Relaxed structures: InGaSeTe

Sheets with different numbers of (0001) layers were taken from layered InGaSeTe, stacked as in the bulk. Indices refer to the conventional cell of the ordered crystal (R3m). Each sheet stands free in vacuum, and its atoms and in-plane lattice relaxed.

A sheet of InGaSeTe (R3m), 3 layers, relaxed in PBE+D3(BJ) (GPAW):
12
Lattice="4.0358 0 0 -2.0179 3.4951 0 0 0 34.7338" pbc="T T F"
Te 0 2.33 6.474
In 0 0 8.016
Ga 0 0 10.629
Se 0 2.33 11.707
Te 2.018 1.165 14.754
In 0 2.33 16.295
Ga 0 2.33 18.906
Se 2.018 1.165 19.979
Te 0 0 23.028
In 2.018 1.165 24.57
Ga 2.018 1.165 27.184
Se 0 0 28.258

A sheet of InGaSeTe (R3m), 4 layers, relaxed in PBE+D3(BJ) (GPAW):
16
Lattice="4.0377 0 0 -2.0189 3.4968 0 0 0 42.9912" pbc="T T F"
Te 0 2.331 6.483
In 0 0 8.024
Ga 0 0 10.636
Se 0 2.331 11.713
Te 2.019 1.166 14.757
In 0 2.331 16.296
Ga 0 2.331 18.908
Se 2.019 1.166 19.98
Te 0 0 23.011
In 2.019 1.166 24.551
Ga 2.019 1.166 27.162
Se 0 0 28.234
Te 0 2.331 31.279
In 0 0 32.819
Ga 0 0 35.433
Se 0 2.331 36.506
